Relaxed structures: CaLaAuZn

In CaLaAuZn, every Zn atom was replaced by Cu, Ga or Cd. Each began in the structure of CaLaAuZn, and the atoms and the lattice relaxed within its symmetry.

CaLaAuZn (F-43m), relaxed in PBEsol (GPAW):
{"group": "F-43m", "cell": {"a": 7.306}, "sites": [["Au", "4c", 0.25, 0.25, 0.25], ["Ca", "4a", 0, 0, 0], ["La", "4b", 0, 0, 0.5], ["Zn", "4d", 0.25, 0.25, 0.75]]}

CaLaAuZn (F-43m), relaxed in optB86b-vdW (VASP):
{"group": "F-43m", "cell": {"a": 7.346}, "sites": [["Au", "4c", 0.25, 0.25, 0.25], ["Ca", "4a", 0, 0, 0], ["La", "4b", 0, 0, 0.5], ["Zn", "4d", 0.25, 0.25, 0.75]]}

CaLaAuZn (F-43m), relaxed in SCAN+rVV10 (VASP):
{"group": "F-43m", "cell": {"a": 7.322}, "sites": [["Au", "4c", 0.25, 0.25, 0.25], ["Ca", "4a", 0, 0, 0], ["La", "4b", 0, 0, 0.5], ["Zn", "4d", 0.25, 0.25, 0.75]]}

CaLaAuCu (F-43m), relaxed in PBEsol (GPAW):
{"group": "F-43m", "cell": {"a": 7.215}, "sites": [["Au", "4c", 0.25, 0.25, 0.25], ["Ca", "4a", 0, 0, 0], ["Cu", "4d", 0.25, 0.25, 0.75], ["La", "4b", 0, 0, 0.5]]}

CaLaAuCu (F-43m), relaxed in optB86b-vdW (VASP):
{"group": "F-43m", "cell": {"a": 7.251}, "sites": [["Au", "4c", 0.25, 0.25, 0.25], ["Ca", "4a", 0, 0, 0], ["Cu", "4d", 0.25, 0.25, 0.75], ["La", "4b", 0, 0, 0.5]]}

CaLaAuCu (F-43m), relaxed in SCAN+rVV10 (VASP):
{"group": "F-43m", "cell": {"a": 7.223}, "sites": [["Au", "4c", 0.25, 0.25, 0.25], ["Ca", "4a", 0, 0, 0], ["Cu", "4d", 0.25, 0.25, 0.75], ["La", "4b", 0, 0, 0.5]]}

CaLaAuGa (F-43m), relaxed in PBEsol (GPAW):
{"group": "F-43m", "cell": {"a": 7.338}, "sites": [["Au", "4c", 0.25, 0.25, 0.25], ["Ca", "4a", 0, 0, 0], ["Ga", "4d", 0.25, 0.25, 0.75], ["La", "4b", 0, 0, 0.5]]}

CaLaAuGa (F-43m), relaxed in optB86b-vdW (VASP):
{"group": "F-43m", "cell": {"a": 7.374}, "sites": [["Au", "4c", 0.25, 0.25, 0.25], ["Ca", "4a", 0, 0, 0], ["Ga", "4d", 0.25, 0.25, 0.75], ["La", "4b", 0, 0, 0.5]]}

CaLaAuGa (F-43m), relaxed in SCAN+rVV10 (VASP):
{"group": "F-43m", "cell": {"a": 7.354}, "sites": [["Au", "4c", 0.25, 0.25, 0.25], ["Ca", "4a", 0, 0, 0], ["Ga", "4d", 0.25, 0.25, 0.75], ["La", "4b", 0, 0, 0.5]]}

CaLaAuCd (F-43m), relaxed in optB86b-vdW (VASP):
{"group": "F-43m", "cell": {"a": 7.495}, "sites": [["Au", "4c", 0.25, 0.25, 0.25], ["Ca", "4a", 0, 0, 0], ["Cd", "4d", 0.25, 0.25, 0.75], ["La", "4b", 0, 0, 0.5]]}

CaLaAuCd (F-43m), relaxed in r2SCAN (VASP):
{"group": "F-43m", "cell": {"a": 7.548}, "sites": [["Au", "4c", 0.25, 0.25, 0.25], ["Ca", "4a", 0, 0, 0], ["Cd", "4d", 0.25, 0.25, 0.75], ["La", "4b", 0, 0, 0.5]]}

CaLaAuCd (F-43m), relaxed in SCAN+rVV10 (VASP):
{"group": "F-43m", "cell": {"a": 7.47}, "sites": [["Au", "4c", 0.25, 0.25, 0.25], ["Ca", "4a", 0, 0, 0], ["Cd", "4d", 0.25, 0.25, 0.75], ["La", "4b", 0, 0, 0.5]]}

CaLaAuCd (F-43m), held on the lattice of CaLaAuZn, relaxed in PBEsol (GPAW):
{"group": "F-43m", "cell": {"a": 7.306}, "sites": [["Au", "4c", 0.25, 0.25, 0.25], ["Ca", "4a", 0, 0, 0], ["Cd", "4d", 0.25, 0.25, 0.75], ["La", "4b", 0, 0, 0.5]]}

CaLaAuCd (F-43m), held on the lattice of CaLaAuZn, relaxed in optB86b-vdW (VASP):
{"group": "F-43m", "cell": {"a": 7.346}, "sites": [["Au", "4c", 0.25, 0.25, 0.25], ["Ca", "4a", 0, 0, 0], ["Cd", "4d", 0.25, 0.25, 0.75], ["La", "4b", 0, 0, 0.5]]}

CaLaAuCd (F-43m), held on the lattice of CaLaAuZn, relaxed in r2SCAN (VASP):
{"group": "F-43m", "cell": {"a": 7.392}, "sites": [["Au", "4c", 0.25, 0.25, 0.25], ["Ca", "4a", 0, 0, 0], ["Cd", "4d", 0.25, 0.25, 0.75], ["La", "4b", 0, 0, 0.5]]}

CaLaAuCd (F-43m), held on the lattice of CaLaAuZn, relaxed in SCAN+rVV10 (VASP):
{"group": "F-43m", "cell": {"a": 7.322}, "sites": [["Au", "4c", 0.25, 0.25, 0.25], ["Ca", "4a", 0, 0, 0], ["Cd", "4d", 0.25, 0.25, 0.75], ["La", "4b", 0, 0, 0.5]]}
